Magnetic moments of Au2NiF5 (Cmcm)

The starting structure is that of Tl2AlF5 (Cmcm), with Al replaced by Ni, and Tl replaced by Au.

Method
VASP relaxed the atoms and the lattice in PBE+U, with PBE PAW potentials (F, Ni_pv, Au), a 520 eV cutoff, Gaussian smearing of 0.05 eV, U = 6.2 eV on Ni d and 4×4×3 k-points along the computed cell's own vectors. r2SCAN was run once at that geometry, with no U, from the same starting spins. The spins are collinear and spin–orbit coupling is left out, so no moment has an orbital part. An atom's moment is the part within a sphere round it, so the atoms' moments needn't add up to the cell's. In a test, such moments on V to Ni lay typically 0.2 to 0.4 μB from measured ordered moments. In a test, a search of spin orders like the one below ended with antiparallel spins for three in four known antiferromagnets, and with parallel ones for seven in eight ferromagnets.

Computing times, on virtual CPUs of a shared Intel Xeon server
Method | k-points | Work | Runs | Total CPU time
PBE+U (VASP) | 4×4×3 | 1 cell of 16 atoms, relaxed | 19 | 11 h
r2SCAN (VASP) | 4×4×3 | 1 cell of 16 atoms, fixed geometry | 1 | 58 min
A total includes any relaxation, mostly from another method's geometry, and further runs for band edges, spin states, other properties or references, whose cells and meshes can differ.

A machine-learned potential finds that the relaxed structure, once disturbed, distorts and gains about 96 meV per atom or more. The atoms moved far, or the cell changed much in shape, as it relaxed. So its bonds may not be those of the starting structure. In a metal, r2SCAN tends to overstate moments. The PBE+U formation energy is against the pure elements, each relaxed by the same method but with no U on Ni. It includes the fitted corrections of Wang et al. (2021) that the Materials Project uses: −0.462 eV for each F and −2.541 eV for each Ni. In a test on known compounds, such values lay typically 0.05 eV per atom from measured enthalpies, and over 0.18 in one case of ten. It doesn't show whether the crystal is stable against other compounds.

Structure
The crystal is orthorhombic (Cmcm). Its 16-atom cell in POSCAR format:
Au2NiF5
1.0
4.787 -3.1954 0
4.787 3.1954 0
0 0 7.5981
F Ni Au
10 2 4
Direct
0.305 0.695 0.4249
0.2142 0.2142 0
0.0919 0.9081 0.75
0.7858 0.7858 0
0.7858 0.7858 0.5
0.2142 0.2142 0.5
0.695 0.305 0.5751
0.305 0.695 0.0751
0.695 0.305 0.9249
0.9081 0.0919 0.25
0 0 0.5
0 0 0
0.7751 0.5854 0.75
0.2249 0.4146 0.25
0.4146 0.2249 0.75
0.5854 0.7751 0.25

Spin moments in μB, in the same order of atoms:
PBE+U: 0.02 −0.02 0.00 −0.02 0.02 0.02 0.02 −0.02 −0.02 0.00 1.83 −1.83 0.00 0.00 0.00 0.00
r2SCAN: 0.04 −0.04 0.00 −0.04 0.04 0.04 0.04 −0.04 −0.04 0.00 1.76 −1.76 0.00 0.00 0.00 0.00

Results
Net spin moment of the 16-atom cell: PBE+U gives 0.00 μB, r2SCAN gives 0.00 μB
Formation energy: PBE+U gives −1.375 eV/atom
Volume: PBE+U gives 14.53 Å³ per atom

In PBE+U the state given has antiparallel spins that cancel, and no gap or one of under 0.1 eV. Its spins started with sizes of 1 μB on Ni. The crystal was first relaxed from a start with parallel spins, and one other pattern of signs was then tried at that geometry. That lay 2 meV per atom of Ni below the first state, so it was relaxed in its turn and is the one given. The first had parallel spins, with a net moment of 3.34 μB for this cell. So small a difference leaves the true order open. The relaxation kept the symmetry of the atoms and their starting spins. Any distortions of under 0.02 Å were then averaged out.